Relaxed structures: V2MoGe2

Biaxial strain was applied to V2MoGe2 in the (110) plane. Positive strain is tensile. Indices refer to the conventional cell of the ordered crystal (P4/mbm). The atoms and the rest of the lattice relaxed, so that the only stress is the imposed one.

V2MoGe2 (P4/mbm), relaxed in HSEsol (our DFT code):
{"group": "P4/mbm", "cell": {"a": 6.512, "c": 3.257}, "sites": [["Ge", "4h", 0.1351, 0.3649, 0.5], ["Mo", "2b", 0, 0, 0.5], ["V", "4g", 0.1656, 0.6656, 0]]}

V2MoGe2 (P4/mbm), -1% biaxial strain in the (110) plane, relaxed in r2SCAN (our DFT code):
{"group": "Cmmm", "cell": {"a": 9.223, "b": 9.395, "c": 3.274}, "sites": [["Ge", "4h", 0.1357, 0.5, 0.5], ["Ge", "4j", 0, 0.1352, 0.5], ["Mo", "4f", 0.25, 0.25, 0.5], ["V", "4g", 0.164, 0, 0], ["V", "4i", 0, 0.3351, 0]]}

V2MoGe2 (P4/mbm), -1% biaxial strain in the (110) plane, relaxed in PBEsol (GPAW):
{"group": "Cmmm", "cell": {"a": 9.226, "b": 9.405, "c": 3.232}, "sites": [["Ge", "4h", 0.1371, 0.5, 0.5], ["Ge", "4j", 0, 0.1366, 0.5], ["Mo", "4f", 0.25, 0.25, 0.5], ["V", "4g", 0.1623, 0, 0], ["V", "4i", 0, 0.3366, 0]]}

V2MoGe2 (P4/mbm), -1% biaxial strain in the (110) plane, relaxed in HSEsol (our DFT code):
{"group": "Cmmm", "cell": {"a": 9.117, "b": 9.281, "c": 3.225}, "sites": [["Ge", "4h", 0.1353, 0.5, 0.5], ["Ge", "4j", 0, 0.1346, 0.5], ["Mo", "4f", 0.25, 0.25, 0.5], ["V", "4g", 0.1651, 0, 0], ["V", "4i", 0, 0.3339, 0]]}

V2MoGe2 (P4/mbm), -1% biaxial strain in the (110) plane, relaxed in HSE06 (our DFT code):
{"group": "Cmmm", "cell": {"a": 9.179, "b": 9.342, "c": 3.256}, "sites": [["Ge", "4h", 0.1353, 0.5, 0.5], ["Ge", "4j", 0, 0.1347, 0.5], ["Mo", "4f", 0.25, 0.25, 0.5], ["V", "4g", 0.1652, 0, 0], ["V", "4i", 0, 0.3338, 0]]}

V2MoGe2 (P4/mbm), +1% biaxial strain in the (110) plane, relaxed in r2SCAN (our DFT code):
{"group": "Cmmm", "cell": {"a": 9.247, "b": 9.41, "c": 3.34}, "sites": [["Ge", "4h", 0.1361, 0, 0.5], ["Ge", "4j", 0, 0.3645, 0.5], ["Mo", "4f", 0.25, 0.25, 0.5], ["V", "4g", 0.1638, 0.5, 0], ["V", "4i", 0, 0.1647, 0]]}

V2MoGe2 (P4/mbm), +1% biaxial strain in the (110) plane, relaxed in PBEsol (GPAW):
{"group": "Cmmm", "cell": {"a": 9.24, "b": 9.412, "c": 3.298}, "sites": [["Ge", "4h", 0.1373, 0, 0.5], ["Ge", "4j", 0, 0.3633, 0.5], ["Mo", "4f", 0.25, 0.25, 0.5], ["V", "4g", 0.1625, 0.5, 0], ["V", "4i", 0, 0.1635, 0]]}

V2MoGe2 (P4/mbm), +1% biaxial strain in the (110) plane, relaxed in HSEsol (our DFT code):
{"group": "Cmmm", "cell": {"a": 9.143, "b": 9.302, "c": 3.29}, "sites": [["Ge", "4h", 0.1357, 0, 0.5], ["Ge", "4j", 0, 0.365, 0.5], ["Mo", "4f", 0.25, 0.25, 0.5], ["V", "4g", 0.1648, 0.5, 0], ["V", "4i", 0, 0.1659, 0]]}

V2MoGe2 (P4/mbm), +1% biaxial strain in the (110) plane, relaxed in HSE06 (our DFT code):
{"group": "Cmmm", "cell": {"a": 9.205, "b": 9.364, "c": 3.322}, "sites": [["Ge", "4h", 0.1357, 0, 0.5], ["Ge", "4j", 0, 0.3649, 0.5], ["Mo", "4f", 0.25, 0.25, 0.5], ["V", "4g", 0.165, 0.5, 0], ["V", "4i", 0, 0.1661, 0]]}

V2MoGe2 (P4/mbm), +2% biaxial strain in the (110) plane, relaxed in r2SCAN (our DFT code):
{"group": "Cmmm", "cell": {"a": 9.18, "b": 9.503, "c": 3.373}, "sites": [["Ge", "4h", 0.1366, 0, 0.5], ["Ge", "4j", 0, 0.3646, 0.5], ["Mo", "4f", 0.25, 0.25, 0.5], ["V", "4g", 0.1631, 0.5, 0], ["V", "4i", 0, 0.1649, 0]]}

V2MoGe2 (P4/mbm), +2% biaxial strain in the (110) plane, relaxed in PBEsol (GPAW):
{"group": "Cmmm", "cell": {"a": 9.17, "b": 9.505, "c": 3.33}, "sites": [["Ge", "4h", 0.1377, 0, 0.5], ["Ge", "4j", 0, 0.3635, 0.5], ["Mo", "4f", 0.25, 0.25, 0.5], ["V", "4g", 0.1619, 0.5, 0], ["V", "4i", 0, 0.1638, 0]]}

V2MoGe2 (P4/mbm), +2% biaxial strain in the (110) plane, relaxed in HSEsol (our DFT code):
{"group": "Cmmm", "cell": {"a": 9.079, "b": 9.394, "c": 3.323}, "sites": [["Ge", "4h", 0.1362, 0, 0.5], ["Ge", "4j", 0, 0.3651, 0.5], ["Mo", "4f", 0.25, 0.25, 0.5], ["V", "4g", 0.164, 0.5, 0], ["V", "4i", 0, 0.1662, 0]]}

V2MoGe2 (P4/mbm), +2% biaxial strain in the (110) plane, relaxed in HSE06 (our DFT code):
{"group": "Cmmm", "cell": {"a": 9.141, "b": 9.457, "c": 3.355}, "sites": [["Ge", "4h", 0.1363, 0, 0.5], ["Ge", "4j", 0, 0.365, 0.5], ["Mo", "4f", 0.25, 0.25, 0.5], ["V", "4g", 0.1642, 0.5, 0], ["V", "4i", 0, 0.1663, 0]]}

V2MoGe2 (P4/mbm), +2% biaxial strain in the (110) plane, other dimensions held, relaxed in r2SCAN (our DFT code):
{"group": "Cmmm", "cell": {"a": 9.316, "b": 9.503, "c": 3.373}, "sites": [["Ge", "4h", 0.1366, 0, 0.5], ["Ge", "4j", 0, 0.364, 0.5], ["Mo", "4f", 0.25, 0.25, 0.5], ["V", "4g", 0.1632, 0.5, 0], ["V", "4i", 0, 0.1642, 0]]}

V2MoGe2 (P4/mbm), +2% biaxial strain in the (110) plane, other dimensions held, relaxed in PBEsol (GPAW):
{"group": "Cmmm", "cell": {"a": 9.319, "b": 9.505, "c": 3.33}, "sites": [["Ge", "4h", 0.1378, 0, 0.5], ["Ge", "4j", 0, 0.3628, 0.5], ["Mo", "4f", 0.25, 0.25, 0.5], ["V", "4g", 0.1619, 0.5, 0], ["V", "4i", 0, 0.1629, 0]]}

V2MoGe2 (P4/mbm), +2% biaxial strain in the (110) plane, other dimensions held, relaxed in HSEsol (our DFT code):
{"group": "Cmmm", "cell": {"a": 9.21, "b": 9.394, "c": 3.323}, "sites": [["Ge", "4h", 0.1361, 0, 0.5], ["Ge", "4j", 0, 0.3647, 0.5], ["Mo", "4f", 0.25, 0.25, 0.5], ["V", "4g", 0.1644, 0.5, 0], ["V", "4i", 0, 0.1657, 0]]}

V2MoGe2 (P4/mbm), +2% biaxial strain in the (110) plane, other dimensions held, relaxed in HSE06 (our DFT code):
{"group": "Cmmm", "cell": {"a": 9.271, "b": 9.457, "c": 3.355}, "sites": [["Ge", "4h", 0.1361, 0, 0.5], ["Ge", "4j", 0, 0.3646, 0.5], ["Mo", "4f", 0.25, 0.25, 0.5], ["V", "4g", 0.1647, 0.5, 0], ["V", "4i", 0, 0.1659, 0]]}
